Crystal record: Ti3Co3Al2Ge (P-6)

This crystal was derived from TiCoGe (P-62m) by replacing 66.7% of the Ge by Al in an ordered pattern.

GPAW relaxed the cell in PBEsol, with GPAW's PBE PAW data sets, plane waves to 650 eV, Gaussian smearing of 0.1 eV. That geometry also served for r2SCAN (GPAW) and MS1 (VASP). A copy was also relaxed with the machine-learned potential PET-OMat-S.

Computing times, on virtual CPUs of a shared Intel Xeon server
Method | k-points | One run
PBEsol (GPAW) | 7×7×9 | 82 s on 4 CPUs
r2SCAN (GPAW) | 7×7×9 | 1.8 min on 8 CPUs
MS1 (VASP) | 7×7×9 | not given
PET-OMat-S | n/a | under 1 s on 1 CPU
One run is the wall time to compute the 9-atom cell from scratch, at fixed geometry with those k-points, plus any analysis of its bands, orbitals and charges, which differs between methods.

A machine-learned potential finds that this structure, once disturbed, distorts and gains at least 18 meV per atom. The properties listed below are for a state with no moment on Co. MS1 is a meta-GGA “made simple”, with one fitted parameter. The density of states is a broadened average over interpolated bands, and can be 20% or more from the value at the Fermi level itself. A review of the runs doubts the density of states, as the average over energy may be far from the value at the Fermi level itself, and can even change the other way.

Property | Method and value
Formation energy (eV/atom) | PBEsol gives −0.486, PET-OMat-S gives −0.452
Volume per atom (Å³) | PBEsol gives 13.59, PET-OMat-S gives 14.01
Bulk modulus (GPa) | PET-OMat-S gives 143
Density of states within 0.4 eV of E_F (states/eV per atom) | PBEsol gives 0.68, r2SCAN gives 0.59, MS1 gives 0.59

It has no band gap in PBEsol, and the states at the Fermi level are mainly Co d and Ti d.

At 0 K, PET-OMat-S finds a vibration that is very soft or unstable.

The crystal is hexagonal (P-6). Its primitive cell in extended XYZ format, in Å:
9
Lattice="6.0219 0 0 -3.0109 5.2151 0 0 0 3.8956" pbc="T T T"
Ti 2.808 0.018 0
Ti 1.622 2.774 0
Ti 4.602 2.423 0
Co 4.599 0.023 1.948
Co 0.731 1.221 1.948
Co 3.703 3.971 1.948
Al 0 0 0
Al 0 3.477 1.948
Ge 3.011 1.738 1.948